Relaxed structures: MgCdZn4Te6

In MgCdZn4Te6, every Te atom was replaced by S or Se. Each began in the structure of MgCdZn4Te6, and the atoms and the lattice relaxed within its symmetry.

MgCdZn4Te6 (P3m1), relaxed in PBEsol (VASP):
{"group": "P3m1", "cell": {"a": 4.364, "c": 21.709}, "sites": [["Cd", "1b", "1/3", "2/3", 0.6664], ["Mg", "1b", "1/3", "2/3", 0.0043], ["Te", "1b", "1/3", "2/3", 0.133], ["Te", "1b", "1/3", "2/3", 0.4546], ["Te", "1b", "1/3", "2/3", 0.7952], ["Te", "1c", "2/3", "1/3", 0.294], ["Te", "1c", "2/3", "1/3", 0.6144], ["Te", "1c", "2/3", "1/3", 0.9552], ["Zn", "1b", "1/3", "2/3", 0.3331], ["Zn", "1c", "2/3", "1/3", 0.1726], ["Zn", "1c", "2/3", "1/3", 0.4933], ["Zn", "1c", "2/3", "1/3", 0.8339]]}

MgCdZn4Te6 (P3m1), relaxed in WC (SIESTA):
{"group": "P3m1", "cell": {"a": 4.408, "c": 21.786}, "sites": [["Cd", "1b", "1/3", "2/3", 0.6663], ["Mg", "1b", "1/3", "2/3", 0.004], ["Te", "1b", "1/3", "2/3", 0.1328], ["Te", "1b", "1/3", "2/3", 0.455], ["Te", "1b", "1/3", "2/3", 0.7952], ["Te", "1c", "2/3", "1/3", 0.294], ["Te", "1c", "2/3", "1/3", 0.6155], ["Te", "1c", "2/3", "1/3", 0.9557], ["Zn", "1b", "1/3", "2/3", 0.3326], ["Zn", "1c", "2/3", "1/3", 0.1716], ["Zn", "1c", "2/3", "1/3", 0.4936], ["Zn", "1c", "2/3", "1/3", 0.8336]]}

MgCdZn4S6 (P3m1), relaxed in PBEsol (VASP):
{"group": "P3m1", "cell": {"a": 3.866, "c": 19.152}, "sites": [["Cd", "1b", "1/3", "2/3", 0.6674], ["Mg", "1b", "1/3", "2/3", 0.0043], ["S", "1b", "1/3", "2/3", 0.1322], ["S", "1b", "1/3", "2/3", 0.453], ["S", "1b", "1/3", "2/3", 0.7985], ["S", "1c", "2/3", "1/3", 0.2929], ["S", "1c", "2/3", "1/3", 0.6121], ["S", "1c", "2/3", "1/3", 0.9583], ["Zn", "1b", "1/3", "2/3", 0.3315], ["Zn", "1c", "2/3", "1/3", 0.1715], ["Zn", "1c", "2/3", "1/3", 0.4912], ["Zn", "1c", "2/3", "1/3", 0.8372]]}

MgCdZn4S6 (P3m1), relaxed in HSE06 (VASP):
{"group": "P3m1", "cell": {"a": 3.904, "c": 19.265}, "sites": [["Cd", "1b", "1/3", "2/3", 0.6674], ["Mg", "1b", "1/3", "2/3", 0.0037], ["S", "1b", "1/3", "2/3", 0.1309], ["S", "1b", "1/3", "2/3", 0.4531], ["S", "1b", "1/3", "2/3", 0.799], ["S", "1c", "2/3", "1/3", 0.2922], ["S", "1c", "2/3", "1/3", 0.6131], ["S", "1c", "2/3", "1/3", 0.9597], ["Zn", "1b", "1/3", "2/3", 0.331], ["Zn", "1c", "2/3", "1/3", 0.1703], ["Zn", "1c", "2/3", "1/3", 0.4915], ["Zn", "1c", "2/3", "1/3", 0.8381]]}

MgCdZn4S6 (P3m1), relaxed in WC (SIESTA):
{"group": "P3m1", "cell": {"a": 3.894, "c": 19.241}, "sites": [["Cd", "1b", "1/3", "2/3", 0.6667], ["Mg", "1b", "1/3", "2/3", 0.0042], ["S", "1b", "1/3", "2/3", 0.1325], ["S", "1b", "1/3", "2/3", 0.4534], ["S", "1b", "1/3", "2/3", 0.7976], ["S", "1c", "2/3", "1/3", 0.2934], ["S", "1c", "2/3", "1/3", 0.6128], ["S", "1c", "2/3", "1/3", 0.958], ["Zn", "1b", "1/3", "2/3", 0.3317], ["Zn", "1c", "2/3", "1/3", 0.1719], ["Zn", "1c", "2/3", "1/3", 0.4914], ["Zn", "1c", "2/3", "1/3", 0.8364]]}

MgCdZn4Se6 (P3m1), relaxed in PBEsol (VASP):
{"group": "P3m1", "cell": {"a": 4.06, "c": 20.133}, "sites": [["Cd", "1b", "1/3", "2/3", 0.6672], ["Mg", "1b", "1/3", "2/3", 0.0041], ["Se", "1b", "1/3", "2/3", 0.1321], ["Se", "1b", "1/3", "2/3", 0.4536], ["Se", "1b", "1/3", "2/3", 0.7976], ["Se", "1c", "2/3", "1/3", 0.2931], ["Se", "1c", "2/3", "1/3", 0.6131], ["Se", "1c", "2/3", "1/3", 0.9576], ["Zn", "1b", "1/3", "2/3", 0.3319], ["Zn", "1c", "2/3", "1/3", 0.1715], ["Zn", "1c", "2/3", "1/3", 0.4919], ["Zn", "1c", "2/3", "1/3", 0.8363]]}

MgCdZn4Se6 (P3m1), relaxed in r2SCAN (GPAW):
{"group": "P3m1", "cell": {"a": 4.074, "c": 20.199}, "sites": [["Cd", "1b", "1/3", "2/3", 0.6673], ["Mg", "1b", "1/3", "2/3", 0.0039], ["Se", "1b", "1/3", "2/3", 0.1318], ["Se", "1b", "1/3", "2/3", 0.4533], ["Se", "1b", "1/3", "2/3", 0.7979], ["Se", "1c", "2/3", "1/3", 0.2928], ["Se", "1c", "2/3", "1/3", 0.6129], ["Se", "1c", "2/3", "1/3", 0.9581], ["Zn", "1b", "1/3", "2/3", 0.3318], ["Zn", "1c", "2/3", "1/3", 0.1715], ["Zn", "1c", "2/3", "1/3", 0.4918], ["Zn", "1c", "2/3", "1/3", 0.8369]]}

MgCdZn4Se6 (P3m1), relaxed in WC (SIESTA):
{"group": "P3m1", "cell": {"a": 4.098, "c": 20.208}, "sites": [["Cd", "1b", "1/3", "2/3", 0.6667], ["Mg", "1b", "1/3", "2/3", 0.0038], ["Se", "1b", "1/3", "2/3", 0.1321], ["Se", "1b", "1/3", "2/3", 0.454], ["Se", "1b", "1/3", "2/3", 0.7971], ["Se", "1c", "2/3", "1/3", 0.2933], ["Se", "1c", "2/3", "1/3", 0.614], ["Se", "1c", "2/3", "1/3", 0.9578], ["Zn", "1b", "1/3", "2/3", 0.3318], ["Zn", "1c", "2/3", "1/3", 0.1712], ["Zn", "1c", "2/3", "1/3", 0.4923], ["Zn", "1c", "2/3", "1/3", 0.8359]]}
